Relaxed structures: SrZn2P2

Hydrostatic pressure was applied to SrZn2P2. The atoms and the lattice relaxed at each pressure.

SrZn2P2 (P-3m1), relaxed in PBEsol (VASP):
{"group": "P-3m1", "cell": {"a": 4.048, "c": 7.02}, "sites": [["P", "2d", "1/3", "2/3", 0.2741], ["Sr", "1a", 0, 0, 0], ["Zn", "2d", "1/3", "2/3", 0.6299]]}

SrZn2P2 (P-3m1), relaxed in vdW-DF-C09 (SIESTA):
{"group": "P-3m1", "cell": {"a": 4.077, "c": 7.019}, "sites": [["P", "2d", "1/3", "2/3", 0.2704], ["Sr", "1a", 0, 0, 0], ["Zn", "2d", "1/3", "2/3", 0.6276]]}

SrZn2P2 (P-3m1), at 3 GPa, relaxed in PBEsol (VASP):
{"group": "P-3m1", "cell": {"a": 3.999, "c": 6.92}, "sites": [["P", "2d", "1/3", "2/3", 0.2725], ["Sr", "1a", 0, 0, 0], ["Zn", "2d", "1/3", "2/3", 0.6301]]}

SrZn2P2 (P-3m1), at 3 GPa, relaxed in vdW-DF-C09 (SIESTA):
{"group": "P-3m1", "cell": {"a": 4.026, "c": 6.928}, "sites": [["P", "2d", "1/3", "2/3", 0.2689], ["Sr", "1a", 0, 0, 0], ["Zn", "2d", "1/3", "2/3", 0.6271]]}

SrZn2P2 (P-3m1), at 6 GPa, relaxed in PBEsol (VASP):
{"group": "P-3m1", "cell": {"a": 3.958, "c": 6.833}, "sites": [["P", "2d", "1/3", "2/3", 0.2711], ["Sr", "1a", 0, 0, 0], ["Zn", "2d", "1/3", "2/3", 0.6303]]}

SrZn2P2 (P-3m1), at 6 GPa, relaxed in vdW-DF-C09 (SIESTA):
{"group": "P-3m1", "cell": {"a": 3.981, "c": 6.849}, "sites": [["P", "2d", "1/3", "2/3", 0.2678], ["Sr", "1a", 0, 0, 0], ["Zn", "2d", "1/3", "2/3", 0.6277]]}

SrZn2P2 (P-3m1), at 12 GPa, relaxed in PBEsol (VASP):
{"group": "P-3m1", "cell": {"a": 3.89, "c": 6.689}, "sites": [["P", "2d", "1/3", "2/3", 0.2688], ["Sr", "1a", 0, 0, 0], ["Zn", "2d", "1/3", "2/3", 0.6304]]}

SrZn2P2 (P-3m1), at 12 GPa, relaxed in vdW-DF-C09 (SIESTA):
{"group": "P-3m1", "cell": {"a": 3.91, "c": 6.714}, "sites": [["P", "2d", "1/3", "2/3", 0.2656], ["Sr", "1a", 0, 0, 0], ["Zn", "2d", "1/3", "2/3", 0.6281]]}
